Relaxed structures: Ge5Si3

A uniaxial stress strained Ge5Si3 along [0001]. Positive strain is tensile. Indices refer to the conventional cell of the ordered crystal (R3m). On the cubic axes of the simpler crystal in which Si and Ge aren't told apart, [0001] is of the type <111>. The atoms and the rest of the lattice relaxed, so that the only stress is the imposed one.

Ge5Si3 (R3m), relaxed in PBEsol (VASP):
{"group": "R3m", "cell": {"a": 3.94, "c": 38.579}, "sites": [["Ge", "3a", 0, 0, 0.2492], ["Ge", "3a", 0, 0, 0.5001], ["Ge", "3a", 0, 0, 0.687], ["Ge", "3a", 0, 0, 0.7508], ["Ge", "3a", 0, 0, 0.9379], ["Si", "3a", 0, 0, 0.1872], ["Si", "3a", 0, 0, 0.4378], ["Si", "3a", 0, 0, 0]]}

Ge5Si3 (R3m), relaxed in LAK (VASP):
{"group": "R3m", "cell": {"a": 4.0, "c": 39.2}, "sites": [["Ge", "3a", 0, 0, 0.2491], ["Ge", "3a", 0, 0, 0.5], ["Ge", "3a", 0, 0, 0.6869], ["Ge", "3a", 0, 0, 0.7509], ["Ge", "3a", 0, 0, 0.938], ["Si", "3a", 0, 0, 0.1872], ["Si", "3a", 0, 0, 0.4379], ["Si", "3a", 0, 0, 0.9999]]}

Ge5Si3 (R3m), relaxed in LDA (SIESTA):
{"group": "R3m", "cell": {"a": 3.939, "c": 38.562}, "sites": [["Ge", "3a", 0, 0, 0.062], ["Ge", "3a", 0, 0, 0.2492], ["Ge", "3a", 0, 0, 0.313], ["Ge", "3a", 0, 0, 0.4999], ["Ge", "3a", 0, 0, 0.7508], ["Si", "3a", 0, 0, 0.5622], ["Si", "3a", 0, 0, 0.8128], ["Si", "3a", 0, 0, 0]]}

Ge5Si3 (R3m), +0.75% uniaxial strain along [0001], relaxed in PBEsol (VASP):
{"group": "R3m", "cell": {"a": 3.935, "c": 38.851}, "sites": [["Ge", "3a", 0, 0, 0.062], ["Ge", "3a", 0, 0, 0.2493], ["Ge", "3a", 0, 0, 0.3129], ["Ge", "3a", 0, 0, 0.5], ["Ge", "3a", 0, 0, 0.7509], ["Si", "3a", 0, 0, 0.0001], ["Si", "3a", 0, 0, 0.5621], ["Si", "3a", 0, 0, 0.8127]]}

Ge5Si3 (R3m), +0.75% uniaxial strain along [0001], relaxed in LAK (VASP):
{"group": "R3m", "cell": {"a": 3.997, "c": 39.482}, "sites": [["Ge", "3a", 0, 0, 0.0619], ["Ge", "3a", 0, 0, 0.2492], ["Ge", "3a", 0, 0, 0.313], ["Ge", "3a", 0, 0, 0.5], ["Ge", "3a", 0, 0, 0.751], ["Si", "3a", 0, 0, 0.0001], ["Si", "3a", 0, 0, 0.562], ["Si", "3a", 0, 0, 0.8127]]}

Ge5Si3 (R3m), +0.75% uniaxial strain along [0001], relaxed in LDA (SIESTA):
{"group": "R3m", "cell": {"a": 3.934, "c": 38.853}, "sites": [["Ge", "3a", 0, 0, 0.2491], ["Ge", "3a", 0, 0, 0.5], ["Ge", "3a", 0, 0, 0.6871], ["Ge", "3a", 0, 0, 0.7507], ["Ge", "3a", 0, 0, 0.9381], ["Si", "3a", 0, 0, 0.1873], ["Si", "3a", 0, 0, 0.4379], ["Si", "3a", 0, 0, 0.9999]]}

Ge5Si3 (R3m), +1.5% uniaxial strain along [0001], relaxed in PBEsol (VASP):
{"group": "R3m", "cell": {"a": 3.93, "c": 39.14}, "sites": [["Ge", "3a", 0, 0, 0.249], ["Ge", "3a", 0, 0, 0.4999], ["Ge", "3a", 0, 0, 0.6872], ["Ge", "3a", 0, 0, 0.7506], ["Ge", "3a", 0, 0, 0.9381], ["Si", "3a", 0, 0, 0.1874], ["Si", "3a", 0, 0, 0.438], ["Si", "3a", 0, 0, 0.9998]]}

Ge5Si3 (R3m), +1.5% uniaxial strain along [0001], relaxed in LAK (VASP):
{"group": "R3m", "cell": {"a": 3.993, "c": 39.776}, "sites": [["Ge", "3a", 0, 0, 0.249], ["Ge", "3a", 0, 0, 0.4999], ["Ge", "3a", 0, 0, 0.687], ["Ge", "3a", 0, 0, 0.7508], ["Ge", "3a", 0, 0, 0.9381], ["Si", "3a", 0, 0, 0.1874], ["Si", "3a", 0, 0, 0.438], ["Si", "3a", 0, 0, 0.9998]]}

Ge5Si3 (R3m), +1.5% uniaxial strain along [0001], relaxed in LDA (SIESTA):
{"group": "R3m", "cell": {"a": 3.93, "c": 39.142}, "sites": [["Ge", "3a", 0, 0, 0.0618], ["Ge", "3a", 0, 0, 0.2494], ["Ge", "3a", 0, 0, 0.3128], ["Ge", "3a", 0, 0, 0.5001], ["Ge", "3a", 0, 0, 0.751], ["Si", "3a", 0, 0, 0.0002], ["Si", "3a", 0, 0, 0.562], ["Si", "3a", 0, 0, 0.8127]]}

Ge5Si3 (R3m), +2.25% uniaxial strain along [0001], relaxed in PBEsol (VASP):
{"group": "R3m", "cell": {"a": 3.926, "c": 39.429}, "sites": [["Ge", "3a", 0, 0, 0.0618], ["Ge", "3a", 0, 0, 0.2495], ["Ge", "3a", 0, 0, 0.3128], ["Ge", "3a", 0, 0, 0.5002], ["Ge", "3a", 0, 0, 0.751], ["Si", "3a", 0, 0, 0.0003], ["Si", "3a", 0, 0, 0.5619], ["Si", "3a", 0, 0, 0.8126]]}

Ge5Si3 (R3m), +2.25% uniaxial strain along [0001], relaxed in LAK (VASP):
{"group": "R3m", "cell": {"a": 3.99, "c": 40.07}, "sites": [["Ge", "3a", 0, 0, 0.0618], ["Ge", "3a", 0, 0, 0.2493], ["Ge", "3a", 0, 0, 0.3129], ["Ge", "3a", 0, 0, 0.5001], ["Ge", "3a", 0, 0, 0.7511], ["Si", "3a", 0, 0, 0.0003], ["Si", "3a", 0, 0, 0.5619], ["Si", "3a", 0, 0, 0.8126]]}

Ge5Si3 (R3m), +2.25% uniaxial strain along [0001], relaxed in LDA (SIESTA):
{"group": "R3m", "cell": {"a": 3.926, "c": 39.432}, "sites": [["Ge", "3a", 0, 0, 0.0618], ["Ge", "3a", 0, 0, 0.2494], ["Ge", "3a", 0, 0, 0.3127], ["Ge", "3a", 0, 0, 0.5002], ["Ge", "3a", 0, 0, 0.7511], ["Si", "3a", 0, 0, 0.0002], ["Si", "3a", 0, 0, 0.5619], ["Si", "3a", 0, 0, 0.8126]]}

Ge5Si3 (R3m), +2.25% uniaxial strain along [0001], other dimensions held, relaxed in PBEsol (VASP):
{"group": "R3m", "cell": {"a": 3.939, "c": 39.429}, "sites": [["Ge", "3a", 0, 0, 0.249], ["Ge", "3a", 0, 0, 0.4998], ["Ge", "3a", 0, 0, 0.6872], ["Ge", "3a", 0, 0, 0.7506], ["Ge", "3a", 0, 0, 0.9381], ["Si", "3a", 0, 0, 0.1874], ["Si", "3a", 0, 0, 0.438], ["Si", "3a", 0, 0, 0.9998]]}

Ge5Si3 (R3m), +2.25% uniaxial strain along [0001], other dimensions held, relaxed in LAK (VASP):
{"group": "R3m", "cell": {"a": 3.999, "c": 40.07}, "sites": [["Ge", "3a", 0, 0, 0.0618], ["Ge", "3a", 0, 0, 0.2492], ["Ge", "3a", 0, 0, 0.313], ["Ge", "3a", 0, 0, 0.5001], ["Ge", "3a", 0, 0, 0.7511], ["Si", "3a", 0, 0, 0.0003], ["Si", "3a", 0, 0, 0.5619], ["Si", "3a", 0, 0, 0.8126]]}

Ge5Si3 (R3m), +2.25% uniaxial strain along [0001], other dimensions held, relaxed in LDA (SIESTA):
{"group": "R3m", "cell": {"a": 3.939, "c": 39.432}, "sites": [["Ge", "3a", 0, 0, 0.249], ["Ge", "3a", 0, 0, 0.4998], ["Ge", "3a", 0, 0, 0.6872], ["Ge", "3a", 0, 0, 0.7506], ["Ge", "3a", 0, 0, 0.9382], ["Si", "3a", 0, 0, 0.1874], ["Si", "3a", 0, 0, 0.438], ["Si", "3a", 0, 0, 0.9998]]}
